Relaxed structures: BaF2

A uniaxial stress strained BaF2 along [110]. Positive strain is tensile. The atoms and the rest of the lattice relaxed, so that the only stress is the imposed one.

BaF2 (P4/nmm), unstable to distortion according to a learned potential, relaxed in r2SCAN+D3(BJ)-ATM+SOC:
{"group": "P4/nmm", "origin": 2, "cell": {"a": 3.99, "c": 6.754}, "sites": [["Ba", "2c", 0.25, 0.25, 0.7566], ["F", "2a", 0.25, 0.75, 0], ["F", "2c", 0.25, 0.25, 0.364]]}

BaF2 (P4/nmm), -0.5% uniaxial strain along [110], relaxed in HSE06:
{"group": "Cmme", "cell": {"a": 5.696, "b": 5.738, "c": 6.742}, "sites": [["Ba", "4g", 0, 0.25, 0.7586], ["F", "4a", 0.25, 0, 0], ["F", "4g", 0, 0.25, 0.368]]}

BaF2 (P4/nmm), -0.5% uniaxial strain along [110], relaxed in PBEsol:
{"group": "Cmme", "cell": {"a": 5.6, "b": 5.642, "c": 6.693}, "sites": [["Ba", "4g", 0, 0.25, 0.757], ["F", "4a", 0.25, 0, 0], ["F", "4g", 0, 0.25, 0.3654]]}

BaF2 (P4/nmm), -0.5% uniaxial strain along [110], relaxed in r2SCAN:
{"group": "Cmme", "cell": {"a": 5.637, "b": 5.679, "c": 6.77}, "sites": [["Ba", "4g", 0, 0.25, 0.757], ["F", "4a", 0.25, 0, 0], ["F", "4g", 0, 0.25, 0.3646]]}

BaF2 (P4/nmm), -1% uniaxial strain along [110], relaxed in HSE06:
{"group": "Cmme", "cell": {"a": 5.668, "b": 5.753, "c": 6.749}, "sites": [["Ba", "4g", 0, 0.25, 0.7585], ["F", "4a", 0.25, 0, 0], ["F", "4g", 0, 0.25, 0.3679]]}

BaF2 (P4/nmm), -1% uniaxial strain along [110], relaxed in PBEsol:
{"group": "Cmme", "cell": {"a": 5.572, "b": 5.655, "c": 6.701}, "sites": [["Ba", "4g", 0, 0.25, 0.7569], ["F", "4a", 0.25, 0, 0], ["F", "4g", 0, 0.25, 0.3654]]}

BaF2 (P4/nmm), -1% uniaxial strain along [110], relaxed in r2SCAN:
{"group": "Cmme", "cell": {"a": 5.609, "b": 5.692, "c": 6.778}, "sites": [["Ba", "4g", 0, 0.25, 0.7569], ["F", "4a", 0.25, 0, 0], ["F", "4g", 0, 0.25, 0.3646]]}

BaF2 (P4/nmm), -1.5% uniaxial strain along [110], relaxed in HSE06:
{"group": "Cmme", "cell": {"a": 5.639, "b": 5.769, "c": 6.754}, "sites": [["Ba", "4g", 0, 0.25, 0.7584], ["F", "4a", 0.25, 0, 0], ["F", "4g", 0, 0.25, 0.3679]]}

BaF2 (P4/nmm), -1.5% uniaxial strain along [110], relaxed in PBEsol:
{"group": "Cmme", "cell": {"a": 5.544, "b": 5.67, "c": 6.707}, "sites": [["Ba", "4g", 0, 0.25, 0.7569], ["F", "4a", 0.25, 0, 0], ["F", "4g", 0, 0.25, 0.3654]]}

BaF2 (P4/nmm), -1.5% uniaxial strain along [110], relaxed in r2SCAN:
{"group": "Cmme", "cell": {"a": 5.581, "b": 5.706, "c": 6.785}, "sites": [["Ba", "4g", 0, 0.25, 0.7569], ["F", "4a", 0.25, 0, 0], ["F", "4g", 0, 0.25, 0.3647]]}

BaF2 (P4/nmm), -1.5% uniaxial strain along [110], relaxed in r2SCAN+D3(BJ)-ATM+SOC:
{"group": "Cmme", "cell": {"a": 5.559, "b": 5.682, "c": 6.775}, "sites": [["Ba", "4g", 0, 0.25, 0.7564], ["F", "4a", 0.25, 0, 0], ["F", "4g", 0, 0.25, 0.3642]]}

BaF2 (P4/nmm), -1.5% uniaxial strain along [110], other dimensions held, relaxed in HSE06:
{"group": "Cmme", "cell": {"a": 5.639, "b": 5.725, "c": 6.735}, "sites": [["Ba", "4g", 0, 0.25, 0.7579], ["F", "4a", 0.25, 0, 0], ["F", "4g", 0, 0.25, 0.3671]]}

BaF2 (P4/nmm), -1.5% uniaxial strain along [110], other dimensions held, relaxed in PBEsol:
{"group": "Cmme", "cell": {"a": 5.544, "b": 5.628, "c": 6.686}, "sites": [["Ba", "4g", 0, 0.25, 0.7563], ["F", "4a", 0.25, 0, 0], ["F", "4g", 0, 0.25, 0.3646]]}

BaF2 (P4/nmm), -1.5% uniaxial strain along [110], other dimensions held, relaxed in r2SCAN:
{"group": "Cmme", "cell": {"a": 5.581, "b": 5.666, "c": 6.763}, "sites": [["Ba", "4g", 0, 0.25, 0.7564], ["F", "4a", 0.25, 0, 0], ["F", "4g", 0, 0.25, 0.364]]}
